Relaxed structures: Fe5Co6Pt2Ni

A uniaxial stress strained Fe5Co6Pt2Ni along [110]. Positive strain is tensile. The atoms and the rest of the lattice relaxed, so that the only stress is the imposed one.

Fe5Co6Pt2Ni (P4mm), -1.5% uniaxial strain along [110], spin-polarized, relaxed in PBEsol (VASP):
{"group": "Cmm2", "cell": {"a": 3.906, "b": 3.955, "c": 20.748}, "sites": [["Co", "2b", 0, 0.5, 0.0821], ["Co", "2b", 0, 0.5, 0.2147], ["Co", "2b", 0, 0.5, 0.3473], ["Co", "2b", 0, 0.5, 0.6458], ["Co", "2b", 0, 0.5, 0.7816], ["Co", "2b", 0, 0.5, 0.9143], ["Fe", "2a", 0, 0, 0.1463], ["Fe", "2a", 0, 0, 0.2831], ["Fe", "2a", 0, 0, 0.5779], ["Fe", "2a", 0, 0, 0.714], ["Fe", "2a", 0, 0, 0.8504], ["Ni", "2b", 0, 0.5, 0.5139], ["Pt", "2a", 0, 0, 0.4304], ["Pt", "2a", 0, 0, 0.9983]]}

Fe5Co6Pt2Ni (P4mm), +1.5% uniaxial strain along [110], spin-polarized, relaxed in PBEsol (VASP):
{"group": "Cmm2", "cell": {"a": 3.976, "b": 4.025, "c": 20.214}, "sites": [["Co", "2b", 0, 0.5, 0.0855], ["Co", "2b", 0, 0.5, 0.2188], ["Co", "2b", 0, 0.5, 0.3552], ["Co", "2b", 0, 0.5, 0.6518], ["Co", "2b", 0, 0.5, 0.7849], ["Co", "2b", 0, 0.5, 0.9179], ["Fe", "2a", 0, 0, 0.149], ["Fe", "2a", 0, 0, 0.2865], ["Fe", "2a", 0, 0, 0.4238], ["Fe", "2a", 0, 0, 0.7159], ["Fe", "2a", 0, 0, 0.854], ["Ni", "2b", 0, 0.5, 0.4861], ["Pt", "2a", 0, 0, 0.0016], ["Pt", "2a", 0, 0, 0.569]]}

Fe5Co6Pt2Ni (P4mm), +3% uniaxial strain along [110], spin-polarized, relaxed in PBEsol (VASP):
{"group": "Cmm2", "cell": {"a": 3.985, "b": 4.084, "c": 19.986}, "sites": [["Co", "2b", 0, 0.5, 0.0853], ["Co", "2b", 0, 0.5, 0.2188], ["Co", "2b", 0, 0.5, 0.3555], ["Co", "2b", 0, 0.5, 0.6514], ["Co", "2b", 0, 0.5, 0.7848], ["Co", "2b", 0, 0.5, 0.918], ["Fe", "2a", 0, 0, 0.1486], ["Fe", "2a", 0, 0, 0.2866], ["Fe", "2a", 0, 0, 0.4244], ["Fe", "2a", 0, 0, 0.7156], ["Fe", "2a", 0, 0, 0.8542], ["Ni", "2b", 0, 0.5, 0.4863], ["Pt", "2a", 0, 0, 0.0015], ["Pt", "2a", 0, 0, 0.5689]]}

Fe5Co6Pt2Ni (P4mm), +3% uniaxial strain along [110], other dimensions held, spin-polarized, relaxed in PBEsol (VASP):
{"group": "Cmm2", "cell": {"a": 3.965, "b": 4.084, "c": 20.467}, "sites": [["Co", "2b", 0, 0.5, 0.0854], ["Co", "2b", 0, 0.5, 0.2188], ["Co", "2b", 0, 0.5, 0.3551], ["Co", "2b", 0, 0.5, 0.6518], ["Co", "2b", 0, 0.5, 0.785], ["Co", "2b", 0, 0.5, 0.9179], ["Fe", "2a", 0, 0, 0.149], ["Fe", "2a", 0, 0, 0.2864], ["Fe", "2a", 0, 0, 0.4237], ["Fe", "2a", 0, 0, 0.716], ["Fe", "2a", 0, 0, 0.8539], ["Ni", "2b", 0, 0.5, 0.4861], ["Pt", "2a", 0, 0, 0.0016], ["Pt", "2a", 0, 0, 0.5692]]}
